Relaxed structures: HfTiVSe6

A uniaxial stress strained HfTiVSe6 along [010]. Positive strain is tensile. Indices refer to the conventional cell of the ordered crystal (Cm). The atoms and the rest of the lattice relaxed, so that the only stress is the imposed one.

HfTiVSe6 (Cm), spin-polarized, relaxed in rev-vdW-DF2 (VASP):
{"group": "Cm", "cell": {"a": 13.639, "b": 3.545, "c": 8.652, "beta": 108.08}, "sites": [["Hf", "2a", 0.1648, 0.5, 0.3308], ["Se", "2a", 0.0175, 0, 0.299], ["Se", "2a", 0.1345, 0.5, 0.0142], ["Se", "2a", 0.1964, 0.5, 0.6503], ["Se", "2a", 0.3136, 0, 0.3649], ["Se", "2a", 0.3625, 0, 0.9766], ["Se", "2a", 0.4753, 0.5, 0.6952], ["Ti", "2a", 0.3376, 0, 0.676], ["V", "2a", 0.4977, 0.5, 0.993]]}

HfTiVSe6 (Cm), spin-polarized, relaxed in BEEF-vdW (VASP):
{"group": "Cm", "cell": {"a": 14.623, "b": 3.592, "c": 9.117, "beta": 111.76}, "sites": [["Hf", "2a", 0.3352, 0, 0.6692], ["Se", "2a", 0.0323, 0, 0.2982], ["Se", "2a", 0.1306, 0.5, 0.0313], ["Se", "2a", 0.1932, 0.5, 0.6276], ["Se", "2a", 0.297, 0, 0.3573], ["Se", "2a", 0.3717, 0, 0.9779], ["Se", "2a", 0.4752, 0.5, 0.7073], ["Ti", "2a", 0.1628, 0.5, 0.3242], ["V", "2a", 0.002, 0, 0.0069]]}

HfTiVSe6 (Cm), -3% uniaxial strain along [010], spin-polarized, relaxed in r2SCAN+D3(BJ) (VASP):
{"group": "Cm", "cell": {"a": 13.849, "b": 3.464, "c": 8.717, "beta": 107.76}, "sites": [["Hf", "2a", 0.1642, 0.5, 0.3302], ["Se", "2a", 0.0196, 0, 0.3007], ["Se", "2a", 0.1338, 0.5, 0.0168], ["Se", "2a", 0.1986, 0.5, 0.6484], ["Se", "2a", 0.3113, 0, 0.3657], ["Se", "2a", 0.3633, 0, 0.9738], ["Se", "2a", 0.4734, 0.5, 0.6949], ["Ti", "2a", 0.3378, 0, 0.6749], ["V", "2a", 0.4981, 0.5, 0.9946]]}

HfTiVSe6 (Cm), -3% uniaxial strain along [010], spin-polarized, relaxed in rev-vdW-DF2 (VASP):
{"group": "Cm", "cell": {"a": 13.828, "b": 3.438, "c": 8.66, "beta": 108.15}, "sites": [["Hf", "2a", 0.1648, 0.5, 0.331], ["Se", "2a", 0.0168, 0, 0.2986], ["Se", "2a", 0.1343, 0.5, 0.0137], ["Se", "2a", 0.1966, 0.5, 0.651], ["Se", "2a", 0.3138, 0, 0.3641], ["Se", "2a", 0.3624, 0, 0.977], ["Se", "2a", 0.476, 0.5, 0.6956], ["Ti", "2a", 0.3378, 0, 0.6758], ["V", "2a", 0.4975, 0.5, 0.9932]]}

HfTiVSe6 (Cm), -3% uniaxial strain along [010], spin-polarized, relaxed in BEEF-vdW (VASP):
{"group": "Cm", "cell": {"a": 14.768, "b": 3.484, "c": 9.128, "beta": 111.58}, "sites": [["Hf", "2a", 0.3351, 0, 0.6695], ["Se", "2a", 0.0313, 0, 0.2981], ["Se", "2a", 0.1314, 0.5, 0.031], ["Se", "2a", 0.1929, 0.5, 0.6284], ["Se", "2a", 0.2969, 0, 0.3571], ["Se", "2a", 0.3716, 0, 0.9785], ["Se", "2a", 0.476, 0.5, 0.7073], ["Ti", "2a", 0.1624, 0.5, 0.3238], ["V", "2a", 0.0022, 0, 0.0064]]}

HfTiVSe6 (Cm), -1.5% uniaxial strain along [010], spin-polarized, relaxed in r2SCAN+D3(BJ) (VASP):
{"group": "Cm", "cell": {"a": 13.754, "b": 3.518, "c": 8.704, "beta": 107.74}, "sites": [["Hf", "2a", 0.1642, 0.5, 0.3302], ["Se", "2a", 0.0199, 0, 0.3006], ["Se", "2a", 0.1339, 0.5, 0.017], ["Se", "2a", 0.1985, 0.5, 0.6483], ["Se", "2a", 0.3113, 0, 0.3659], ["Se", "2a", 0.3634, 0, 0.9737], ["Se", "2a", 0.4732, 0.5, 0.6949], ["Ti", "2a", 0.3377, 0, 0.675], ["V", "2a", 0.498, 0.5, 0.9943]]}

HfTiVSe6 (Cm), -1.5% uniaxial strain along [010], spin-polarized, relaxed in rev-vdW-DF2 (VASP):
{"group": "Cm", "cell": {"a": 13.732, "b": 3.492, "c": 8.66, "beta": 108.13}, "sites": [["Hf", "2a", 0.1648, 0.5, 0.3309], ["Se", "2a", 0.0172, 0, 0.2987], ["Se", "2a", 0.1345, 0.5, 0.0141], ["Se", "2a", 0.1965, 0.5, 0.6505], ["Se", "2a", 0.3138, 0, 0.3646], ["Se", "2a", 0.3624, 0, 0.9767], ["Se", "2a", 0.4756, 0.5, 0.6954], ["Ti", "2a", 0.3377, 0, 0.6759], ["V", "2a", 0.4976, 0.5, 0.9931]]}

HfTiVSe6 (Cm), -1.5% uniaxial strain along [010], spin-polarized, relaxed in BEEF-vdW (VASP):
{"group": "Cm", "cell": {"a": 14.693, "b": 3.538, "c": 9.126, "beta": 111.69}, "sites": [["Hf", "2a", 0.3352, 0, 0.6693], ["Se", "2a", 0.0318, 0, 0.298], ["Se", "2a", 0.131, 0.5, 0.0312], ["Se", "2a", 0.193, 0.5, 0.6279], ["Se", "2a", 0.297, 0, 0.3574], ["Se", "2a", 0.3717, 0, 0.9781], ["Se", "2a", 0.4756, 0.5, 0.7074], ["Ti", "2a", 0.1626, 0.5, 0.324], ["V", "2a", 0.0021, 0, 0.0066]]}

HfTiVSe6 (Cm), +1.5% uniaxial strain along [010], spin-polarized, relaxed in r2SCAN+D3(BJ) (VASP):
{"group": "Cm", "cell": {"a": 13.566, "b": 3.625, "c": 8.682, "beta": 107.74}, "sites": [["Hf", "2a", 0.1645, 0.5, 0.33], ["Se", "2a", 0.0204, 0, 0.2999], ["Se", "2a", 0.134, 0.5, 0.0175], ["Se", "2a", 0.198, 0.5, 0.6481], ["Se", "2a", 0.3115, 0, 0.3667], ["Se", "2a", 0.3637, 0, 0.9735], ["Se", "2a", 0.4726, 0.5, 0.6953], ["Ti", "2a", 0.3371, 0, 0.6754], ["V", "2a", 0.4982, 0.5, 0.9938]]}

HfTiVSe6 (Cm), +1.5% uniaxial strain along [010], spin-polarized, relaxed in rev-vdW-DF2 (VASP):
{"group": "Cm", "cell": {"a": 13.548, "b": 3.598, "c": 8.643, "beta": 108.04}, "sites": [["Hf", "2a", 0.1648, 0.5, 0.3307], ["Se", "2a", 0.0178, 0, 0.2991], ["Se", "2a", 0.1346, 0.5, 0.0143], ["Se", "2a", 0.1964, 0.5, 0.6503], ["Se", "2a", 0.3135, 0, 0.365], ["Se", "2a", 0.3626, 0, 0.9765], ["Se", "2a", 0.4751, 0.5, 0.6951], ["Ti", "2a", 0.3375, 0, 0.676], ["V", "2a", 0.4977, 0.5, 0.9929]]}

HfTiVSe6 (Cm), +1.5% uniaxial strain along [010], spin-polarized, relaxed in BEEF-vdW (VASP):
{"group": "Cm", "cell": {"a": 14.544, "b": 3.646, "c": 9.111, "beta": 111.84}, "sites": [["Hf", "2a", 0.3352, 0, 0.6692], ["Se", "2a", 0.0326, 0, 0.298], ["Se", "2a", 0.1303, 0.5, 0.0315], ["Se", "2a", 0.1933, 0.5, 0.6271], ["Se", "2a", 0.2971, 0, 0.3575], ["Se", "2a", 0.3717, 0, 0.9776], ["Se", "2a", 0.4749, 0.5, 0.7076], ["Ti", "2a", 0.1632, 0.5, 0.3243], ["V", "2a", 0.0018, 0, 0.0072]]}

HfTiVSe6 (Cm), +3% uniaxial strain along [010], spin-polarized, relaxed in r2SCAN+D3(BJ) (VASP):
{"group": "Cm", "cell": {"a": 13.472, "b": 3.679, "c": 8.668, "beta": 107.78}, "sites": [["Hf", "2a", 0.165, 0.5, 0.3296], ["Se", "2a", 0.0207, 0, 0.2991], ["Se", "2a", 0.134, 0.5, 0.0174], ["Se", "2a", 0.1975, 0.5, 0.6477], ["Se", "2a", 0.3118, 0, 0.3672], ["Se", "2a", 0.3639, 0, 0.9734], ["Se", "2a", 0.4723, 0.5, 0.6959], ["Ti", "2a", 0.3366, 0, 0.6759], ["V", "2a", 0.4983, 0.5, 0.9937]]}

HfTiVSe6 (Cm), +3% uniaxial strain along [010], spin-polarized, relaxed in rev-vdW-DF2 (VASP):
{"group": "Cm", "cell": {"a": 13.448, "b": 3.651, "c": 8.631, "beta": 107.98}, "sites": [["Hf", "2a", 0.1649, 0.5, 0.3306], ["Se", "2a", 0.018, 0, 0.299], ["Se", "2a", 0.1346, 0.5, 0.0144], ["Se", "2a", 0.1961, 0.5, 0.6501], ["Se", "2a", 0.3136, 0, 0.3653], ["Se", "2a", 0.3627, 0, 0.9764], ["Se", "2a", 0.4749, 0.5, 0.6953], ["Ti", "2a", 0.3373, 0, 0.6761], ["V", "2a", 0.4978, 0.5, 0.9929]]}

HfTiVSe6 (Cm), +3% uniaxial strain along [010], spin-polarized, relaxed in BEEF-vdW (VASP):
{"group": "Cm", "cell": {"a": 14.469, "b": 3.7, "c": 9.099, "beta": 111.91}, "sites": [["Hf", "2a", 0.335, 0, 0.6695], ["Se", "2a", 0.033, 0, 0.2977], ["Se", "2a", 0.1298, 0.5, 0.0314], ["Se", "2a", 0.1933, 0.5, 0.6266], ["Se", "2a", 0.2973, 0, 0.3576], ["Se", "2a", 0.3717, 0, 0.9776], ["Se", "2a", 0.4744, 0.5, 0.7079], ["Ti", "2a", 0.1637, 0.5, 0.3241], ["V", "2a", 0.0016, 0, 0.0076]]}

HfTiVSe6 (Cm), +3% uniaxial strain along [010], other dimensions held, spin-polarized, relaxed in r2SCAN+D3(BJ) (VASP):
{"group": "Cm", "cell": {"a": 13.661, "b": 3.679, "c": 8.69, "beta": 107.71}, "sites": [["Hf", "2a", 0.1649, 0.5, 0.3297], ["Se", "2a", 0.0224, 0, 0.3], ["Se", "2a", 0.1322, 0.5, 0.017], ["Se", "2a", 0.1994, 0.5, 0.6483], ["Se", "2a", 0.31, 0, 0.3664], ["Se", "2a", 0.3655, 0, 0.9739], ["Se", "2a", 0.4707, 0.5, 0.6952], ["Ti", "2a", 0.3367, 0, 0.6758], ["V", "2a", 0.4982, 0.5, 0.9936]]}

HfTiVSe6 (Cm), +3% uniaxial strain along [010], other dimensions held, spin-polarized, relaxed in rev-vdW-DF2 (VASP):
{"group": "Cm", "cell": {"a": 13.638, "b": 3.651, "c": 8.651, "beta": 108.07}, "sites": [["Hf", "2a", 0.1649, 0.5, 0.3307], ["Se", "2a", 0.0197, 0, 0.2996], ["Se", "2a", 0.1328, 0.5, 0.0139], ["Se", "2a", 0.1979, 0.5, 0.6507], ["Se", "2a", 0.3119, 0, 0.3646], ["Se", "2a", 0.3645, 0, 0.9769], ["Se", "2a", 0.4732, 0.5, 0.6947], ["Ti", "2a", 0.3373, 0, 0.6761], ["V", "2a", 0.4978, 0.5, 0.9928]]}

HfTiVSe6 (Cm), +3% uniaxial strain along [010], other dimensions held, spin-polarized, relaxed in BEEF-vdW (VASP):
{"group": "Cm", "cell": {"a": 14.631, "b": 3.7, "c": 9.11, "beta": 111.74}, "sites": [["Hf", "2a", 0.335, 0, 0.6694], ["Se", "2a", 0.0345, 0, 0.2986], ["Se", "2a", 0.1284, 0.5, 0.0307], ["Se", "2a", 0.1949, 0.5, 0.6275], ["Se", "2a", 0.2957, 0, 0.3568], ["Se", "2a", 0.3733, 0, 0.9783], ["Se", "2a", 0.4729, 0.5, 0.707], ["Ti", "2a", 0.1636, 0.5, 0.324], ["V", "2a", 0.0017, 0, 0.0077]]}
